Relaxed structures: CoPd5

In CoPd5, one Co atom in 4 was replaced by Mn, Fe or Ru. All runs used one cell of 24 atoms, in which the atoms and the lattice relaxed.

Mn substituting for Co in CoPd5 (R32), 1 in 4, spin-polarized, relaxed in PBEsol:
{"group": "R32", "cell": {"a": 9.401, "c": 13.337}, "sites": [["Co", "9d", 0, 0.4996, 0], ["Mn", "3a", 0, 0, 0], ["Pd", "6c", 0, 0, 0.3343], ["Pd", "9e", 0, 0.3324, 0.5], ["Pd", "9e", 0, 0.8321, 0.5], ["Pd", "18f", 0.0016, 0.5007, 0.3339], ["Pd", "18f", 0.0022, 0.834, 0.1677]]}

Mn substituting for Co in CoPd5 (R32), 1 in 4, spin-polarized, relaxed in r2SCAN:
{"group": "R32", "cell": {"a": 9.497, "c": 13.502}, "sites": [["Co", "9d", 0, 0.4989, 0], ["Mn", "3a", 0, 0, 0], ["Pd", "6c", 0, 0, 0.3336], ["Pd", "9e", 0, 0.3324, 0.5], ["Pd", "9e", 0, 0.8323, 0.5], ["Pd", "18f", 0.0012, 0.5007, 0.3332], ["Pd", "18f", 0.0021, 0.8341, 0.168]]}

Fe substituting for Co in CoPd5 (R32), 1 in 4, spin-polarized, relaxed in PBEsol:
{"group": "R32", "cell": {"a": 9.386, "c": 13.32}, "sites": [["Co", "9d", 0, 0.4997, 0], ["Fe", "3a", 0, 0, 0], ["Pd", "6c", 0, 0, 0.3342], ["Pd", "9e", 0, 0.3319, 0.5], ["Pd", "9e", 0, 0.8318, 0.5], ["Pd", "18f", 0.0003, 0.5001, 0.3342], ["Pd", "18f", 0.0017, 0.8346, 0.1668]]}

Fe substituting for Co in CoPd5 (R32), 1 in 4, spin-polarized, relaxed in r2SCAN:
{"group": "R32", "cell": {"a": 9.481, "c": 13.472}, "sites": [["Co", "9d", 0, 0.4992, 0], ["Fe", "3a", 0, 0, 0], ["Pd", "6c", 0, 0, 0.3336], ["Pd", "9e", 0, 0.3315, 0.5], ["Pd", "9e", 0, 0.8317, 0.5], ["Pd", "18f", 0.0003, 0.5001, 0.6661], ["Pd", "18f", 0.0015, 0.8349, 0.1664]]}

Ru substituting for Co in CoPd5 (R32), 1 in 4, spin-polarized, relaxed in PBEsol:
{"group": "R32", "cell": {"a": 9.393, "c": 13.355}, "sites": [["Co", "9d", 0, 0.4995, 0], ["Pd", "6c", 0, 0, 0.3347], ["Pd", "9e", 0, 0.3315, 0.5], ["Pd", "9e", 0, 0.832, 0.5], ["Pd", "18f", 0.0013, 0.5009, 0.3343], ["Pd", "18f", 0.0018, 0.8343, 0.1676], ["Ru", "3a", 0, 0, 0]]}

Ru substituting for Co in CoPd5 (R32), 1 in 4, spin-polarized, relaxed in r2SCAN:
{"group": "R32", "cell": {"a": 9.501, "c": 13.5}, "sites": [["Co", "9d", 0, 0.4989, 0], ["Pd", "6c", 0, 0, 0.3341], ["Pd", "9e", 0, 0.3317, 0.5], ["Pd", "9e", 0, 0.8321, 0.5], ["Pd", "18f", 0.0018, 0.5011, 0.3339], ["Pd", "18f", 0.0021, 0.8344, 0.1676], ["Ru", "3a", 0, 0, 0]]}
